Relaxed structures: Al2BP3

Films of Al2BP3 with (100) faces were cut to different thicknesses. Each has the bulk's composition, and bare surfaces. Indices refer to the conventional cell of the ordered crystal (I-4m2). On the cubic axes of the simpler crystal in which B and Al aren't told apart, (100) is of the type {110}. The in-plane lattice was held at the bulk's, and all atoms relaxed.

The (100) surface of Al2BP3 (I-4m2), 3.6 Å film, relaxed in PBEsol (GPAW):
12
Lattice="16.0446 0 0 0 3.5972 0 0 0 14.7992" pbc="T T F"
P 12.431 0 5.596
P 6.137 0 5.945
Al 11.129 1.799 6.101
B 8.005 0 6.308
P 8.881 1.799 6.494
Al 5.561 1.799 7.226
Al 13.584 0 7.574
P 0.858 0 8.305
B 16.027 1.799 8.491
Al 3.107 0 8.699
P 14.16 1.799 8.855
P 4.409 1.799 9.203

The (100) surface of Al2BP3 (I-4m2), 5.4 Å film, relaxed in PBEsol (GPAW):
18
Lattice="16.0446 0 0 0 3.5972 0 0 0 16.5985" pbc="T T F"
P 12.102 0 6.162
P 0.927 0 6.334
P 7.043 0 6.44
Al 5.67 1.799 6.821
Al 10.817 1.799 6.756
B 0.147 1.799 6.978
Al 2.276 0 8.299
B 7.889 0 8.299
Al 13.16 0 8.299
P 3.827 1.799 8.299
P 9.011 1.799 8.299
P 14.771 1.799 8.299
B 0.147 1.799 9.621
Al 5.67 1.799 9.777
Al 10.817 1.799 9.843
P 7.043 0 10.159
P 0.927 0 10.264
P 12.102 0 10.436

The (100) surface of Al2BP3 (I-4m2), 7.2 Å film, relaxed in PBEsol (GPAW):
24
Lattice="16.0446 0 0 0 3.5972 0 0 0 18.3977" pbc="T T F"
P 12.21 0 6.276
P 0.677 0 6.381
P 7.169 0 6.409
Al 5.846 1.799 6.871
Al 10.963 1.799 6.937
B 16.018 1.799 7.096
Al 2.369 0 8.03
P 3.851 1.799 8.052
B 8.023 0 8.233
P 9.104 1.799 8.341
Al 13.27 0 8.369
P 14.788 1.799 8.578
P 6.766 0 9.82
Al 5.248 1.799 10.029
P 1.082 0 10.057
B 0.001 1.799 10.165
P 11.873 0 10.346
Al 10.392 1.799 10.368
B 7.996 0 11.302
Al 2.941 0 11.461
Al 13.869 0 11.526
P 8.7 1.799 12.016
P 15.191 1.799 11.989
P 4.188 1.799 12.122
